Computed properties of KPtAu3C6N6 (P312)

KPtAu3C6N6 was modelled from KNiAu3C6N6 (P312) by replacing Ni by Pt.

How was it computed?
We optimised the atoms and lattice with plane-wave r2SCAN in VASP, keeping the symmetry. For comparison we relaxed it with PBEsol (GPAW) and BEEF-vdW (VASP).

Computing times, on virtual CPUs of a shared AMD EPYC server
Method | k-points | One run
r2SCAN (VASP) | 5×5×4 | not given
r2SCAN (GPAW) | 5×5×4 | 26 min on 8 CPUs
PBEsol (GPAW) | 5×5×4 | 3.4 min on 6 CPUs
BEEF-vdW (VASP) | 5×5×4 | not given
r2SCAN+rVV10 (VASP) | 5×5×4 | not given
HSE06 (VASP) | 3×3×2 | not given
One run is the wall time to compute the 17-atom cell from scratch, at fixed geometry with those k-points, plus any analysis of its bands, orbitals and charges, which differs between methods.

A machine-learned potential finds that this structure, once disturbed, distorts and gains at least 117 meV per atom. The formation energy's elemental references include diamond-cubic C. BEEF-vdW is a GGA with nonlocal correlation for dispersion forces, fitted with surface chemistry in mind. The density of states is a broadened average over interpolated bands, and can be 20% or more from the value at the Fermi level itself. A review of the runs doubts the band gap, density of states and formation energy from r2SCAN (VASP), PBEsol (GPAW), BEEF-vdW (VASP), r2SCAN+rVV10 (VASP) and HSE06 (VASP), as a missing or small moment may come from starting with too little spin, or none.

Where are the atoms?
data_KPtAu3C6N6
_symmetry_space_group_name_H-M 'P312'
_symmetry_Int_Tables_number 149
_cell_length_a 6.712
_cell_length_b 6.712
_cell_length_c 7.967
_cell_angle_alpha 90
_cell_angle_beta 90
_cell_angle_gamma 120
loop_
_atom_site_label
_atom_site_fract_x
_atom_site_fract_y
_atom_site_fract_z
C1 0.34 0.0147 0.2893
N1 0.073 0.4059 0.1608
K1 0 0 0
Pt1 0.3333 0.6667 0
Au1 0.3433 0.1716 0.5

What does the calculation predict?
Method | Formation energy (eV/atom) | Volume per atom (Å³) | Density of states within 0.4 eV of E_F (states/eV per atom)
r2SCAN | 0.304 | 18.29 | 0.33
PBEsol | 0.439 | 17.50 | 0.33
BEEF-vdW | 0.295 | 20.17 | 0.33

It has no band gap in r2SCAN, and the states at the Fermi level are mainly Pt d. In GPAW, r2SCAN gives a formation energy of 0.345 eV/atom. The machine-learned potential MACE-MPA-0 has no result, as its cell changes shape by over a third as it relaxes.

What is known of its stability?
In r2SCAN it is unstable against its elements.